Relaxed structures: TiWAlC

A uniaxial stress strained TiWAlC along [1-100]. Positive strain is tensile. The atoms and the rest of the lattice relaxed, so that the only stress is the imposed one.

TiWAlC (P-6m2), relaxed in r2SCAN (VASP):
{"group": "P-6m2", "cell": {"a": 3.009, "c": 13.641}, "sites": [["Al", "1d", "1/3", "2/3", 0.5], ["Al", "1e", "2/3", "1/3", 0], ["C", "2g", 0, 0, 0.25], ["Ti", "2i", "2/3", "1/3", 0.3347], ["W", "2h", "1/3", "2/3", 0.1601]]}

TiWAlC (P-6m2), -1% uniaxial strain along [1-100], relaxed in r2SCAN (VASP):
{"group": "Amm2", "cell": {"a": 13.683, "b": 3.015, "c": 5.16}, "sites": [["Al", "2a", 0, 0, 0.669], ["Al", "2b", 0.5, 0, 0.3307], ["C", "4c", 0.2502, 0, 0], ["Ti", "4c", 0.335, 0, 0.6661], ["W", "4c", 0.1601, 0, 0.3341]]}

TiWAlC (P-6m2), -1% uniaxial strain along [1-100], relaxed in PBEsol (VASP):
{"group": "Amm2", "cell": {"a": 13.594, "b": 3.006, "c": 5.146}, "sites": [["Al", "2a", 0, 0, 0.669], ["Al", "2b", 0.5, 0, 0.3307], ["C", "4c", 0.2505, 0, 0], ["Ti", "4c", 0.3346, 0, 0.666], ["W", "4c", 0.1609, 0, 0.3342]]}

TiWAlC (P-6m2), -0.5% uniaxial strain along [1-100], relaxed in r2SCAN (VASP):
{"group": "Amm2", "cell": {"a": 13.662, "b": 3.012, "c": 5.186}, "sites": [["Al", "2a", 0, 0, 0.6678], ["Al", "2b", 0.5, 0, 0.3321], ["C", "4c", 0.2501, 0, 0], ["Ti", "4c", 0.3349, 0, 0.6664], ["W", "4c", 0.1601, 0, 0.3337]]}

TiWAlC (P-6m2), -0.5% uniaxial strain along [1-100], relaxed in PBEsol (VASP):
{"group": "Amm2", "cell": {"a": 13.572, "b": 3.003, "c": 5.172}, "sites": [["Al", "2a", 0, 0, 0.6678], ["Al", "2b", 0.5, 0, 0.332], ["C", "4c", 0.2504, 0, 0], ["Ti", "4c", 0.3345, 0, 0.6663], ["W", "4c", 0.1609, 0, 0.3337]]}

TiWAlC (P-6m2), +0.5% uniaxial strain along [1-100], relaxed in r2SCAN (VASP):
{"group": "Amm2", "cell": {"a": 13.619, "b": 3.007, "c": 5.238}, "sites": [["Al", "2a", 0, 0, 0.3344], ["Al", "2b", 0.5, 0, 0.6655], ["C", "4c", 0.2498, 0, 0], ["Ti", "4c", 0.3346, 0, 0.3331], ["W", "4c", 0.1601, 0, 0.667]]}

TiWAlC (P-6m2), +0.5% uniaxial strain along [1-100], relaxed in PBEsol (VASP):
{"group": "Amm2", "cell": {"a": 13.529, "b": 2.999, "c": 5.224}, "sites": [["Al", "2a", 0, 0, 0.3344], ["Al", "2b", 0.5, 0, 0.6654], ["C", "4c", 0.2502, 0, 0], ["Ti", "4c", 0.3342, 0, 0.333], ["W", "4c", 0.1609, 0, 0.6671]]}

TiWAlC (P-6m2), +1% uniaxial strain along [1-100], relaxed in r2SCAN (VASP):
{"group": "Amm2", "cell": {"a": 13.597, "b": 3.005, "c": 5.264}, "sites": [["Al", "2a", 0, 0, 0.3354], ["Al", "2b", 0.5, 0, 0.6643], ["C", "4c", 0.2497, 0, 0], ["Ti", "4c", 0.3344, 0, 0.3328], ["W", "4c", 0.1601, 0, 0.6673]]}

TiWAlC (P-6m2), +1% uniaxial strain along [1-100], relaxed in PBEsol (VASP):
{"group": "Amm2", "cell": {"a": 13.508, "b": 2.996, "c": 5.25}, "sites": [["Al", "2a", 0, 0, 0.3355], ["Al", "2b", 0.5, 0, 0.6642], ["C", "4c", 0.25, 0, 0], ["Ti", "4c", 0.334, 0, 0.3328], ["W", "4c", 0.1609, 0, 0.6674]]}

TiWAlC (P-6m2), +1% uniaxial strain along [1-100], other dimensions held, relaxed in r2SCAN (VASP):
{"group": "Amm2", "cell": {"a": 13.64, "b": 3.009, "c": 5.264}, "sites": [["Al", "2a", 0, 0, 0.3351], ["Al", "2b", 0.5, 0, 0.6646], ["C", "4c", 0.2496, 0, 0], ["Ti", "4c", 0.3342, 0, 0.3329], ["W", "4c", 0.1602, 0, 0.6672]]}

TiWAlC (P-6m2), +1% uniaxial strain along [1-100], other dimensions held, relaxed in PBEsol (VASP):
{"group": "Amm2", "cell": {"a": 13.55, "b": 3.001, "c": 5.25}, "sites": [["Al", "2a", 0, 0, 0.3351], ["Al", "2b", 0.5, 0, 0.6646], ["C", "4c", 0.2499, 0, 0], ["Ti", "4c", 0.3337, 0, 0.3328], ["W", "4c", 0.1609, 0, 0.6673]]}
